Relaxed structures from a DFT study of Co on Hf's site in HfO2 (P21/c)

They can include metastable forms and reference structures, such as a clean host or a free molecule. Learned potentials proposed many of the starting structures, and made any amorphous part.

A periodic cell (CoHf47O96, charge -1, atomic moments summing to 3.9 μB), relaxed in r2SCAN:
144
Lattice="-4.249 10.3634 -5.2171 -4.249 -10.3634 -5.2171 -6.8419 0 10.4537" pbc="T T T"
Co -7.458 0.255 -8.863
O -8.717 -1.388 -7.683
O -6.854 -4.314 -7.025
O -6.832 0.884 -7.016
Hf -10.211 -0.214 -6.769
Hf -8.036 -2.81 -6.307
Hf -8.033 2.356 -6.326
O -6.315 -1.727 -6.012
O -6.31 3.461 -6.021
O -4.544 -9.041 -5.404
O -4.489 -3.924 -5.335
O -9.596 1.256 -5.324
O -4.482 1.253 -5.335
O -4.482 6.434 -5.334
O -9.109 -1.258 -5.083
O -7.287 -3.464 -4.4
O -7.286 1.71 -4.414
O -7.277 6.904 -4.404
Hf -5.536 -7.604 -4.131
Hf -10.679 -2.374 -4.129
Hf -5.572 -2.378 -4.126
Hf -5.574 2.798 -4.135
Hf -5.524 8.033 -4.12
Hf -8.449 -4.974 -3.686
Hf -3.356 -4.965 -3.696
Hf -8.466 0.215 -3.686
Hf -3.343 0.21 -3.687
Hf -8.454 5.405 -3.693
Hf -3.351 5.392 -3.696
O -6.737 -6.063 -3.408
O -11.855 -0.872 -3.402
O -6.746 -0.872 -3.406
O -6.748 4.303 -3.41
O -4.91 -9.039 -2.715
O -10.028 -3.852 -2.716
O -4.915 -3.852 -2.722
O -10.032 1.334 -2.715
O -4.923 1.325 -2.725
O -4.915 6.488 -2.729
O -4.423 -6.516 -2.491
O -9.549 -1.338 -2.477
O -4.435 -1.339 -2.485
O -9.549 3.843 -2.478
O -4.435 3.837 -2.492
O -7.72 -4.319 -1.791
O -2.603 -4.312 -1.802
O -12.831 0.866 -1.795
O -7.724 0.867 -1.791
O -2.615 0.864 -1.802
O -7.72 6.043 -1.795
Hf -5.998 -5.405 -1.525
Hf -11.12 -0.222 -1.511
Hf -6.004 -0.22 -1.517
Hf -5.997 4.96 -1.523
Hf -8.899 -2.814 -1.074
Hf -3.765 -2.806 -1.067
Hf -8.9 2.372 -1.071
Hf -3.775 2.37 -1.081
Hf -8.886 7.555 -1.075
O -7.177 -6.902 -0.795
O -12.284 -1.729 -0.791
O -7.181 -1.727 -0.798
O -2.065 -1.709 -0.799
O -7.182 3.457 -0.798
O -2.075 3.469 -0.804
O -7.174 8.641 -0.798
O -10.463 -3.932 -0.105
O -5.346 -3.925 -0.11
O -10.47 1.251 -0.102
O -5.356 1.255 -0.114
O -10.464 6.433 -0.106
O -5.349 6.433 -0.113
O -9.981 -6.439 0.128
O -4.867 -6.436 0.12
O -9.98 -1.258 0.133
O -4.872 -1.257 0.124
O -9.988 3.92 0.136
O -4.87 3.924 0.123
O -8.149 -8.641 0.812
O -13.265 -3.472 0.82
O -8.154 -3.466 0.818
O -13.309 1.706 0.83
O -8.156 1.719 0.818
O -3.047 1.723 0.81
O -8.152 6.901 0.816
Hf -6.429 -7.555 1.09
Hf -11.567 -2.371 1.101
Hf -6.435 -2.379 1.092
Hf -11.571 2.797 1.105
Hf -6.436 2.807 1.09
Hf -9.334 -4.969 1.54
Hf -9.331 0.212 1.537
Hf -4.211 0.218 1.532
Hf -9.334 5.401 1.542
O -7.614 -6.057 1.82
O -12.741 -0.882 1.831
O -7.612 -0.874 1.811
O -2.511 -0.872 1.803
O -12.728 4.308 1.825
O -7.614 4.311 1.812
O -5.782 -3.851 2.5
O -10.897 -3.849 2.509
O -10.894 1.331 2.504
O -5.789 1.333 2.497
O -10.902 6.521 2.508
O -10.418 -6.522 2.74
O -10.418 -1.336 2.738
O -5.303 -1.341 2.734
O -10.417 3.843 2.742
O -5.301 3.844 2.733
O -10.403 9.031 2.728
O -8.588 -4.317 3.431
O -8.586 0.864 3.428
O -3.471 0.87 3.416
O -8.591 6.053 3.43
Hf -11.986 -5.407 3.717
Hf -6.871 -5.409 3.71
Hf -12 -0.222 3.705
Hf -6.866 -0.221 3.701
Hf -11.98 4.964 3.717
Hf -6.872 4.966 3.703
Hf -9.766 -2.809 4.148
Hf -9.763 2.368 4.148
Hf -4.64 2.367 4.136
Hf -9.783 -8.015 4.152
Hf -9.775 7.581 4.161
O -8.051 -6.913 4.44
O -8.045 -1.723 4.422
O -8.043 3.455 4.421
O -6.211 1.252 5.102
O -5.731 -1.258 5.34
O -10.838 9.123 5.342
O -10.839 -6.426 5.352
O -10.843 -1.265 5.359
O -10.844 3.919 5.352
O -9.017 -3.463 6.038
O -9.015 1.717 6.037
Hf -7.301 -2.37 6.317
Hf -7.296 2.804 6.312
Hf -5.073 0.214 6.746
O -8.47 -0.873 7.039
O -8.473 4.303 7.037
O -6.636 1.326 7.7
Hf -7.709 -0.208 8.958

A periodic cell (CoHf47O96, charge +1, atomic moments summing to 1.9 μB), relaxed in r2SCAN:
144
Lattice="-4.249 10.3634 -5.2171 -4.249 -10.3634 -5.2171 -6.8419 0 10.4537" pbc="T T T"
Co -7.451 0.127 -8.606
O -9.043 1.258 -8.014
O -8.557 -1.262 -7.711
O -6.85 -4.284 -7.03
O -6.872 0.798 -6.997
Hf -10.245 -0.207 -6.746
Hf -8.007 -2.803 -6.274
Hf -8.06 2.399 -6.308
O -6.298 -1.715 -5.981
O -6.32 3.437 -6.027
O -4.655 -8.906 -5.552
O -9.607 1.275 -5.358
O -4.492 -3.925 -5.323
O -4.493 1.255 -5.324
O -4.483 6.477 -5.325
O -9.114 -1.248 -5.104
O -7.281 -3.466 -4.4
O -7.279 1.695 -4.445
O -7.267 6.917 -4.402
Hf -5.553 -7.593 -4.164
Hf -10.681 -2.371 -4.123
Hf -5.567 -2.381 -4.1
Hf -5.582 2.816 -4.121
Hf -5.527 8.061 -4.134
Hf -8.46 -4.976 -3.68
Hf -3.365 -4.975 -3.683
Hf -8.461 0.213 -3.688
Hf -3.349 0.222 -3.672
Hf -8.464 5.422 -3.681
Hf -3.365 5.415 -3.683
O -6.756 -6.069 -3.394
O -11.867 -0.879 -3.384
O -6.751 -0.876 -3.393
O -6.761 4.313 -3.406
O -4.911 -3.856 -2.707
O -10.037 -3.846 -2.709
O -10.034 1.33 -2.723
O -4.939 1.347 -2.721
O -4.916 6.582 -2.704
O -4.463 -6.539 -2.486
O -9.55 -1.332 -2.483
O -4.437 -1.334 -2.474
O -9.568 3.847 -2.462
O -4.449 3.874 -2.484
O -7.726 -4.304 -1.791
O -2.602 -4.317 -1.796
O -12.853 0.879 -1.769
O -7.723 0.878 -1.801
O -2.637 0.886 -1.816
O -7.724 6.063 -1.796
Hf -6.02 -5.399 -1.519
Hf -11.131 -0.211 -1.51
Hf -6.005 -0.215 -1.507
Hf -6.013 4.979 -1.509
Hf -8.898 -2.801 -1.073
Hf -3.763 -2.802 -1.057
Hf -8.896 2.368 -1.078
Hf -3.798 2.388 -1.074
Hf -8.905 7.555 -1.071
O -7.198 -6.879 -0.767
O -12.298 -1.702 -0.759
O -7.184 -1.717 -0.783
O -2.039 -1.699 -0.791
O -7.199 3.474 -0.79
O -2.129 3.534 -0.778
O -7.179 8.657 -0.793
O -12.357 3.398 -0.684
O -10.484 -3.91 -0.094
O -5.344 -3.92 -0.101
O -10.494 1.26 -0.092
O -5.363 1.262 -0.105
O -10.468 6.422 -0.097
O -5.344 6.443 -0.103
O -9.993 -6.425 0.127
O -4.865 -6.439 0.127
O -9.987 -1.253 0.135
O -4.865 -1.254 0.136
O -4.893 3.928 0.131
O -10.015 3.911 0.16
O -8.153 -8.655 0.809
O -13.27 -3.452 0.828
O -8.156 -3.474 0.823
O -8.17 1.72 0.816
O -3.041 1.709 0.8
O -8.153 6.908 0.814
O -13.504 1.406 0.945
Hf -6.444 -7.554 1.099
Hf -11.554 -2.399 1.089
Hf -6.438 -2.379 1.102
Hf -11.514 2.813 1.133
Hf -6.446 2.812 1.098
Hf -9.331 -4.967 1.541
Hf -9.332 0.21 1.531
Hf -4.217 0.222 1.533
Hf -9.329 5.423 1.545
O -7.625 -0.876 1.822
O -2.489 -0.877 1.842
O -7.628 4.316 1.822
O -7.645 -6.093 1.865
O -12.779 -0.897 1.913
O -12.775 4.221 1.86
O -10.893 -3.856 2.512
O -5.805 -3.857 2.517
O -10.942 1.315 2.51
O -5.782 1.33 2.497
O -10.914 6.508 2.515
O -10.444 -6.53 2.736
O -10.447 -1.347 2.741
O -5.309 -1.334 2.745
O -10.424 3.839 2.736
O -5.315 3.848 2.739
O -10.424 9.032 2.765
O -8.602 -4.345 3.45
O -8.615 0.863 3.426
O -3.441 0.904 3.405
O -8.596 6.085 3.429
Hf -12.004 -5.392 3.721
Hf -6.899 -5.433 3.736
Hf -6.88 -0.22 3.709
Hf -11.986 4.971 3.726
Hf -6.877 4.979 3.7
Hf -11.917 -0.251 3.772
Hf -9.858 -8.004 4.093
Hf -4.651 2.378 4.139
Hf -9.758 -2.832 4.164
Hf -9.765 2.377 4.158
Hf -9.767 7.591 4.166
O -8.055 -1.73 4.434
O -8.06 3.472 4.419
O -6.217 1.26 5.087
O -10.84 -6.427 5.356
O -10.825 -1.27 5.372
O -5.747 -1.261 5.356
O -10.865 3.943 5.352
O -10.836 9.266 5.421
O -9.011 -3.493 6.046
O -9.028 1.727 6.031
Hf -7.314 -2.368 6.337
Hf -7.316 2.818 6.298
Hf -5.078 0.208 6.743
O -8.482 -0.867 7.048
O -8.493 4.319 7.04
O -6.632 1.326 7.653
Hf -7.729 -0.163 8.953

A periodic cell (CoHf47O96, charge -3, atomic moments summing to 2 μB), relaxed in r2SCAN:
144
Lattice="-4.249 10.3634 -5.2171 -4.249 -10.3634 -5.2171 -6.8419 0 10.4537" pbc="T T T"
Co -7.478 0.197 -8.617
O -8.753 -1.433 -7.68
O -6.854 -4.322 -7.038
Hf -10.198 -0.204 -6.779
O -6.84 0.902 -6.77
Hf -8.044 -2.824 -6.324
Hf -8.057 2.362 -6.315
O -6.319 -1.767 -6.033
O -6.324 3.49 -6.012
O -4.631 -8.988 -5.487
O -4.488 -3.924 -5.343
O -9.612 1.246 -5.283
O -4.463 1.263 -5.325
O -4.49 6.411 -5.342
O -9.105 -1.258 -5.089
O -7.292 -3.473 -4.402
O -7.281 6.909 -4.416
O -7.338 1.788 -4.329
Hf -5.513 -7.632 -4.132
Hf -10.675 -2.371 -4.142
Hf -5.576 -2.374 -4.148
Hf -5.581 2.796 -4.143
Hf -5.523 8.043 -4.148
Hf -8.441 -4.985 -3.693
Hf -3.353 -4.961 -3.704
Hf -8.47 0.228 -3.689
Hf -3.355 0.212 -3.709
Hf -8.45 5.412 -3.703
Hf -3.346 5.393 -3.711
O -6.738 -6.076 -3.409
O -11.843 -0.87 -3.416
O -6.749 -0.861 -3.427
O -6.741 4.325 -3.416
O -10.024 -3.856 -2.733
O -4.924 -3.844 -2.734
O -10.04 1.337 -2.7
O -4.941 1.321 -2.733
O -4.919 6.47 -2.749
O -5.075 -8.956 -2.62
O -4.398 -6.486 -2.501
O -9.546 -1.343 -2.489
O -4.449 -1.339 -2.501
O -9.543 3.844 -2.488
O -4.441 3.823 -2.5
O -7.717 -4.328 -1.8
O -2.601 -4.29 -1.813
O -12.825 0.85 -1.803
O -7.738 0.845 -1.775
O -2.633 0.865 -1.826
O -7.719 6.045 -1.8
Hf -5.992 -5.414 -1.541
Hf -11.12 -0.233 -1.508
Hf -6.007 -0.22 -1.527
Hf -5.996 4.958 -1.536
Hf -8.9 -2.824 -1.087
Hf -3.776 -2.802 -1.081
Hf -8.908 2.369 -1.069
Hf -3.77 2.366 -1.086
Hf -8.88 7.559 -1.079
O -7.175 -6.91 -0.802
O -12.265 -1.759 -0.827
O -7.176 -1.743 -0.819
O -2.13 -1.67 -0.801
O -7.179 3.449 -0.813
O -2.108 3.497 -0.802
O -7.177 8.64 -0.8
O -10.438 -3.961 -0.124
O -5.353 -3.924 -0.123
O -10.463 1.242 -0.104
O -5.362 1.254 -0.124
O -10.459 6.438 -0.111
O -5.352 6.429 -0.126
O -9.973 -6.456 0.129
O -4.88 -6.423 0.119
O -9.957 -1.27 0.108
O -4.885 -1.252 0.116
O -9.968 3.926 0.119
O -4.879 3.924 0.116
O -8.147 -8.635 0.811
O -13.264 -3.476 0.808
O -8.152 -3.468 0.811
O -8.156 1.718 0.815
O -3.058 1.724 0.805
O -13.284 1.788 0.823
O -8.15 6.896 0.812
Hf -6.425 -7.557 1.093
Hf -11.544 -2.368 1.099
Hf -6.438 -2.381 1.081
Hf -11.61 2.78 1.084
Hf -6.439 2.801 1.081
Hf -9.333 -4.979 1.539
Hf -9.347 0.201 1.539
Hf -4.209 0.215 1.525
Hf -9.34 5.392 1.54
O -7.604 -6.048 1.805
O -12.603 -0.898 1.8
O -7.596 -0.864 1.791
O -2.514 -0.868 1.798
O -7.611 4.307 1.8
O -12.707 4.352 1.81
O -10.892 -3.861 2.504
O -5.774 -3.848 2.488
O -10.889 1.336 2.511
O -5.79 1.333 2.482
O -10.895 6.531 2.502
O -10.414 -6.533 2.741
O -10.31 -1.352 2.734
O -5.302 -1.346 2.722
O -5.301 3.836 2.729
O -10.389 9.034 2.689
O -10.411 3.852 2.751
O -8.575 -4.309 3.42
O -3.504 0.836 3.429
O -8.57 0.872 3.416
O -8.589 6.034 3.42
Hf -12.063 -0.227 3.643
Hf -11.98 -5.423 3.714
Hf -6.86 -5.406 3.704
Hf -6.862 -0.221 3.686
Hf -11.981 4.961 3.71
Hf -6.878 4.957 3.697
Hf -9.764 -2.801 4.136
Hf -9.768 2.361 4.144
Hf -4.636 2.36 4.13
Hf -9.763 -8.049 4.21
Hf -9.782 7.59 4.155
O -8.03 -6.897 4.402
O -8.028 -1.722 4.416
O -8.035 3.449 4.421
O -6.202 1.248 5.086
O -10.898 9.04 5.231
O -10.844 -6.417 5.348
O -10.855 -1.264 5.341
O -5.721 -1.258 5.323
O -10.833 3.913 5.35
O -9.014 -3.451 6.03
O -8.996 1.703 6.029
Hf -7.297 -2.364 6.31
Hf -7.285 2.795 6.318
Hf -5.069 0.213 6.737
O -8.479 -0.879 7.031
O -8.471 4.291 7.032
O -6.625 1.305 7.673
Hf -7.708 -0.206 8.946

A periodic cell (CoHf47O96, charge -2, atomic moments summing to 3 μB), relaxed in r2SCAN:
144
Lattice="-4.249 10.3634 -5.2171 -4.249 -10.3634 -5.2171 -6.8419 0 10.4537" pbc="T T T"
Co -7.57 0.182 -8.865
O -8.74 -1.402 -7.688
O -6.854 -4.314 -7.03
O -6.839 0.895 -6.976
Hf -10.215 -0.208 -6.771
Hf -8.04 -2.812 -6.319
Hf -8.032 2.338 -6.333
O -6.323 -1.733 -6.018
O -6.318 3.469 -6.021
O -4.573 -9.04 -5.412
O -4.491 -3.925 -5.339
O -9.603 1.248 -5.309
O -4.479 1.258 -5.337
O -4.49 6.423 -5.341
O -9.112 -1.26 -5.09
O -7.29 -3.468 -4.404
O -7.3 1.727 -4.397
O -7.283 6.905 -4.413
Hf -5.527 -7.618 -4.127
Hf -10.683 -2.376 -4.138
Hf -5.574 -2.374 -4.139
Hf -5.575 2.798 -4.143
Hf -5.535 8.029 -4.136
Hf -8.445 -4.98 -3.692
Hf -3.354 -4.966 -3.7
Hf -8.469 0.219 -3.691
Hf -3.351 0.212 -3.7
Hf -8.454 5.405 -3.702
Hf -3.352 5.396 -3.701
O -6.738 -6.072 -3.409
O -11.852 -0.875 -3.411
O -6.752 -0.871 -3.412
O -6.749 4.305 -3.413
O -4.996 -9.011 -2.67
O -10.026 -3.854 -2.727
O -4.922 -3.849 -2.729
O -10.035 1.334 -2.712
O -4.931 1.325 -2.731
O -4.922 6.485 -2.74
O -4.412 -6.512 -2.498
O -9.549 -1.342 -2.484
O -4.444 -1.339 -2.493
O -9.547 3.844 -2.488
O -4.439 3.831 -2.494
O -7.718 -4.322 -1.798
O -2.607 -4.305 -1.808
O -12.825 0.857 -1.807
O -7.729 0.863 -1.792
O -2.622 0.862 -1.811
O -7.721 6.045 -1.801
Hf -5.993 -5.413 -1.534
Hf -11.121 -0.227 -1.51
Hf -6.005 -0.22 -1.525
Hf -5.998 4.96 -1.531
Hf -8.901 -2.821 -1.079
Hf -3.776 -2.808 -1.079
Hf -8.905 2.374 -1.072
Hf -3.773 2.367 -1.085
Hf -8.885 7.556 -1.078
O -7.177 -6.908 -0.803
O -12.279 -1.742 -0.807
O -7.183 -1.729 -0.804
O -2.096 -1.697 -0.805
O -7.18 3.456 -0.804
O -2.085 3.474 -0.804
O -7.178 8.64 -0.8
O -10.451 -3.946 -0.114
O -5.355 -3.926 -0.119
O -10.46 1.245 -0.109
O -5.36 1.254 -0.119
O -10.463 6.437 -0.108
O -5.351 6.433 -0.122
O -9.979 -6.449 0.13
O -4.875 -6.433 0.118
O -9.974 -1.264 0.124
O -4.88 -1.256 0.119
O -9.979 3.922 0.124
O -4.874 3.923 0.118
O -8.15 -8.642 0.809
O -13.267 -3.473 0.813
O -8.155 -3.466 0.814
O -13.272 1.748 0.803
O -8.153 1.716 0.813
O -3.054 1.724 0.809
O -8.153 6.894 0.812
Hf -6.429 -7.556 1.087
Hf -11.566 -2.354 1.11
Hf -6.437 -2.38 1.088
Hf -11.605 2.778 1.087
Hf -6.438 2.806 1.087
Hf -9.336 -4.974 1.541
Hf -9.337 0.211 1.538
Hf -4.214 0.216 1.526
Hf -9.34 5.39 1.539
O -7.607 -6.05 1.807
O -12.675 -0.89 1.827
O -7.606 -0.87 1.805
O -2.518 -0.873 1.798
O -12.716 4.334 1.813
O -7.614 4.306 1.808
O -5.777 -3.85 2.493
O -10.897 -3.849 2.505
O -10.881 1.337 2.505
O -5.791 1.333 2.492
O -10.899 6.524 2.503
O -10.415 -6.526 2.744
O -10.37 -1.338 2.743
O -5.305 -1.342 2.729
O -5.302 3.84 2.732
O -10.415 3.85 2.749
O -10.402 9.031 2.718
O -8.582 -4.309 3.424
O -8.574 0.871 3.423
O -3.49 0.852 3.422
O -8.59 6.043 3.424
Hf -11.982 -5.415 3.715
Hf -6.867 -5.405 3.706
Hf -12.029 -0.216 3.666
Hf -6.865 -0.222 3.699
Hf -11.984 4.96 3.71
Hf -6.876 4.963 3.701
Hf -9.767 -2.804 4.144
Hf -9.767 2.367 4.144
Hf -4.642 2.365 4.135
Hf -9.761 -8.035 4.192
Hf -9.777 7.577 4.157
O -8.039 -6.899 4.409
O -8.039 -1.722 4.421
O -8.04 3.454 4.425
O -6.209 1.252 5.101
O -10.85 -1.262 5.35
O -5.728 -1.259 5.336
O -10.871 9.079 5.295
O -10.846 -6.427 5.35
O -10.839 3.918 5.353
O -9.019 -3.456 6.035
O -9.009 1.713 6.035
Hf -7.303 -2.367 6.316
Hf -7.293 2.802 6.323
Hf -5.074 0.214 6.745
O -8.477 -0.873 7.036
O -8.477 4.3 7.036
O -6.636 1.318 7.7
Hf -7.713 -0.209 8.953

A periodic cell (CoHf47O96, atomic moments summing to 1 μB), relaxed in r2SCAN:
144
Lattice="-4.249 10.3634 -5.2171 -4.249 -10.3634 -5.2171 -6.8419 0 10.4537" pbc="T T T"
Co -7.457 0.144 -8.622
O -9.039 1.249 -8.012
O -8.562 -1.271 -7.724
O -6.848 -4.293 -7.028
O -6.827 0.856 -7.022
Hf -10.229 -0.214 -6.756
Hf -8.009 -2.802 -6.289
Hf -8.035 2.382 -6.324
O -6.296 -1.717 -6.004
O -6.315 3.453 -6.023
O -4.656 -8.944 -5.525
O -9.598 1.271 -5.364
O -4.492 -3.921 -5.33
O -4.489 1.259 -5.328
O -4.482 6.467 -5.33
O -9.112 -1.25 -5.107
O -7.282 -3.463 -4.405
O -7.278 1.701 -4.44
O -7.269 6.915 -4.406
Hf -5.537 -7.607 -4.162
Hf -10.683 -2.38 -4.13
Hf -5.566 -2.378 -4.115
Hf -5.578 2.816 -4.125
Hf -5.515 8.062 -4.148
Hf -8.452 -4.979 -3.683
Hf -3.363 -4.967 -3.688
Hf -8.46 0.218 -3.692
Hf -3.348 0.221 -3.678
Hf -8.46 5.42 -3.688
Hf -3.359 5.412 -3.682
O -6.75 -6.073 -3.399
O -11.859 -0.886 -3.397
O -6.751 -0.873 -3.403
O -6.756 4.312 -3.405
O -10.036 -3.852 -2.712
O -4.919 -3.854 -2.715
O -10.033 1.33 -2.727
O -4.939 1.345 -2.724
O -4.914 6.575 -2.711
O -4.456 -6.543 -2.487
O -9.545 -1.338 -2.486
O -4.443 -1.336 -2.482
O -9.562 3.845 -2.466
O -4.445 3.868 -2.484
O -7.723 -4.309 -1.794
O -2.61 -4.314 -1.795
O -12.838 0.86 -1.792
O -7.727 0.877 -1.801
O -2.64 0.874 -1.814
O -7.722 6.058 -1.799
Hf -6.011 -5.405 -1.524
Hf -11.123 -0.219 -1.514
Hf -6.009 -0.215 -1.513
Hf -6.01 4.975 -1.512
Hf -8.899 -2.81 -1.074
Hf -3.768 -2.803 -1.061
Hf -8.91 2.374 -1.066
Hf -3.791 2.381 -1.076
Hf -8.901 7.549 -1.072
O -7.193 -6.884 -0.776
O -12.289 -1.717 -0.774
O -7.186 -1.721 -0.789
O -2.059 -1.7 -0.799
O -7.198 3.472 -0.789
O -2.122 3.518 -0.784
O -7.173 8.648 -0.802
O -10.485 -3.916 -0.094
O -5.349 -3.922 -0.105
O -10.486 1.247 -0.096
O -5.362 1.259 -0.108
O -10.469 6.421 -0.1
O -5.341 6.439 -0.108
O -9.987 -6.433 0.132
O -4.864 -6.437 0.125
O -9.984 -1.262 0.134
O -4.871 -1.255 0.131
O -4.89 3.924 0.13
O -10.025 3.897 0.156
O -8.144 -8.656 0.801
O -8.157 -3.479 0.821
O -13.273 -3.448 0.831
O -8.159 1.712 0.814
O -3.043 1.712 0.804
O -8.155 6.893 0.812
O -13.41 1.577 0.926
Hf -6.436 -7.553 1.094
Hf -11.56 -2.393 1.088
Hf -6.438 -2.384 1.099
Hf -11.618 2.76 1.137
Hf -6.444 2.81 1.097
Hf -9.333 -4.979 1.55
Hf -9.331 0.213 1.53
Hf -4.211 0.217 1.53
Hf -9.348 5.395 1.541
O -7.623 -0.882 1.82
O -2.485 -0.877 1.831
O -12.754 4.284 1.848
O -7.631 4.306 1.823
O -7.634 -6.088 1.856
O -12.793 -0.861 1.87
O -10.894 -3.856 2.507
O -5.798 -3.857 2.512
O -10.909 1.308 2.513
O -5.776 1.326 2.496
O -10.913 6.511 2.51
O -10.455 -1.347 2.731
O -5.304 -1.338 2.739
O -10.439 3.829 2.746
O -5.313 3.845 2.738
O -10.415 9.025 2.738
O -10.437 -6.543 2.751
O -8.599 -4.341 3.449
O -8.597 0.864 3.425
O -3.437 0.896 3.403
O -8.603 6.066 3.431
Hf -11.99 -5.408 3.722
Hf -6.893 -5.441 3.741
Hf -6.874 -0.223 3.705
Hf -11.983 4.973 3.722
Hf -6.883 4.974 3.701
Hf -11.934 -0.229 3.75
Hf -4.645 2.373 4.137
Hf -9.824 -8.053 4.159
Hf -9.764 -2.827 4.156
Hf -9.76 2.377 4.153
Hf -9.773 7.593 4.159
O -8.053 -1.73 4.425
O -8.051 3.463 4.425
O -8.098 -6.954 4.502
O -6.21 1.256 5.09
O -5.742 -1.264 5.344
O -10.851 -6.42 5.361
O -10.83 -1.262 5.362
O -10.855 3.938 5.359
O -10.843 9.217 5.365
O -9.021 -3.475 6.042
O -9.022 1.725 6.037
Hf -7.312 -2.37 6.328
Hf -7.303 2.809 6.316
Hf -5.072 0.209 6.74
O -8.483 -0.871 7.04
O -8.485 4.315 7.038
O -6.627 1.311 7.667
Hf -7.723 -0.178 8.948

A periodic cell (CoHf47O96, charge -3, atomic moments summing to 2 μB), relaxed in r2SCAN:
144
Lattice="-4.249 10.3634 -5.2171 -4.249 -10.3634 -5.2171 -6.8419 0 10.4537" pbc="T T T"
Co -7.457 0.28 -8.57
O -8.748 -1.433 -7.677
O -6.856 -4.333 -7.032
Hf -10.191 -0.209 -6.775
O -6.87 0.843 -6.675
Hf -8.039 -2.825 -6.323
Hf -8.056 2.36 -6.305
O -6.299 -1.796 -6.041
O -6.312 3.467 -6.021
O -4.618 -8.996 -5.48
O -4.483 -3.93 -5.338
O -9.612 1.244 -5.278
O -4.459 1.262 -5.317
O -4.489 6.406 -5.339
O -9.1 -1.26 -5.087
O -7.291 -3.472 -4.396
O -7.28 6.913 -4.411
O -7.352 1.815 -4.294
Hf -5.506 -7.635 -4.13
Hf -10.67 -2.372 -4.139
Hf -5.572 -2.379 -4.146
Hf -5.579 2.792 -4.136
Hf -5.518 8.043 -4.145
Hf -8.438 -4.988 -3.69
Hf -3.348 -4.965 -3.701
Hf -8.465 0.228 -3.688
Hf -3.351 0.211 -3.704
Hf -8.445 5.413 -3.701
Hf -3.345 5.391 -3.708
O -6.734 -6.079 -3.407
O -11.839 -0.872 -3.412
O -6.741 -0.856 -3.434
O -6.728 4.338 -3.423
O -10.02 -3.858 -2.73
O -4.92 -3.848 -2.731
O -10.038 1.335 -2.695
O -4.938 1.318 -2.729
O -4.914 6.471 -2.745
O -5.062 -8.965 -2.619
O -4.396 -6.49 -2.501
O -9.543 -1.344 -2.486
O -4.446 -1.342 -2.499
O -9.539 3.843 -2.488
O -4.439 3.82 -2.497
O -7.715 -4.332 -1.796
O -2.6 -4.299 -1.806
O -12.822 0.848 -1.798
O -7.74 0.834 -1.766
O -2.628 0.864 -1.823
O -7.717 6.043 -1.796
Hf -5.988 -5.417 -1.539
Hf -11.117 -0.234 -1.505
Hf -6.004 -0.222 -1.525
Hf -5.992 4.959 -1.535
Hf -8.899 -2.825 -1.084
Hf -3.772 -2.803 -1.078
Hf -8.903 2.367 -1.068
Hf -3.765 2.364 -1.082
Hf -8.877 7.559 -1.076
O -7.17 -6.913 -0.799
O -12.266 -1.758 -0.82
O -7.171 -1.748 -0.82
O -2.132 -1.668 -0.798
O -7.173 3.444 -0.817
O -2.1 3.491 -0.799
O -7.174 8.64 -0.796
O -10.439 -3.959 -0.119
O -5.351 -3.926 -0.12
O -10.46 1.242 -0.098
O -5.357 1.252 -0.121
O -10.456 6.438 -0.109
O -5.349 6.427 -0.124
O -9.97 -6.455 0.132
O -4.874 -6.425 0.119
O -9.958 -1.27 0.113
O -4.883 -1.253 0.119
O -9.963 3.926 0.12
O -4.875 3.922 0.119
O -8.145 -8.636 0.816
O -13.266 -3.473 0.814
O -8.15 -3.468 0.814
O -8.155 1.72 0.82
O -3.051 1.72 0.808
O -13.277 1.795 0.827
O -8.146 6.896 0.815
Hf -6.422 -7.558 1.097
Hf -11.552 -2.36 1.106
Hf -6.435 -2.381 1.083
Hf -11.6 2.783 1.087
Hf -6.436 2.799 1.083
Hf -9.333 -4.977 1.542
Hf -9.347 0.201 1.544
Hf -4.204 0.214 1.528
Hf -9.334 5.392 1.542
O -7.601 -6.047 1.807
O -12.608 -0.882 1.809
O -7.595 -0.863 1.792
O -2.509 -0.869 1.802
O -7.606 4.307 1.8
O -12.7 4.354 1.81
O -10.894 -3.86 2.507
O -5.771 -3.847 2.491
O -10.894 1.335 2.52
O -5.786 1.332 2.485
O -10.893 6.528 2.505
O -10.41 -6.533 2.744
O -10.312 -1.354 2.737
O -5.3 -1.346 2.724
O -5.298 3.834 2.732
O -10.385 9.032 2.689
O -10.405 3.849 2.751
O -8.574 -4.309 3.423
O -3.497 0.837 3.431
O -8.569 0.871 3.418
O -8.585 6.032 3.423
Hf -11.978 -5.424 3.717
Hf -6.857 -5.406 3.705
Hf -12.061 -0.231 3.658
Hf -6.86 -0.221 3.689
Hf -11.977 4.956 3.713
Hf -6.875 4.957 3.7
Hf -9.763 -2.803 4.139
Hf -9.767 2.36 4.15
Hf -4.631 2.358 4.133
Hf -9.759 -8.049 4.21
Hf -9.782 7.588 4.157
O -8.025 -6.898 4.403
O -8.026 -1.723 4.418
O -8.032 3.448 4.423
O -6.199 1.247 5.089
O -10.902 9.027 5.222
O -10.839 -6.421 5.35
O -10.851 -1.265 5.345
O -5.719 -1.258 5.324
O -10.83 3.911 5.352
O -9.012 -3.451 6.034
O -8.99 1.7 6.032
Hf -7.295 -2.366 6.312
Hf -7.282 2.794 6.321
Hf -5.066 0.211 6.741
O -8.476 -0.881 7.035
O -8.468 4.29 7.034
O -6.621 1.306 7.677
Hf -7.704 -0.21 8.949
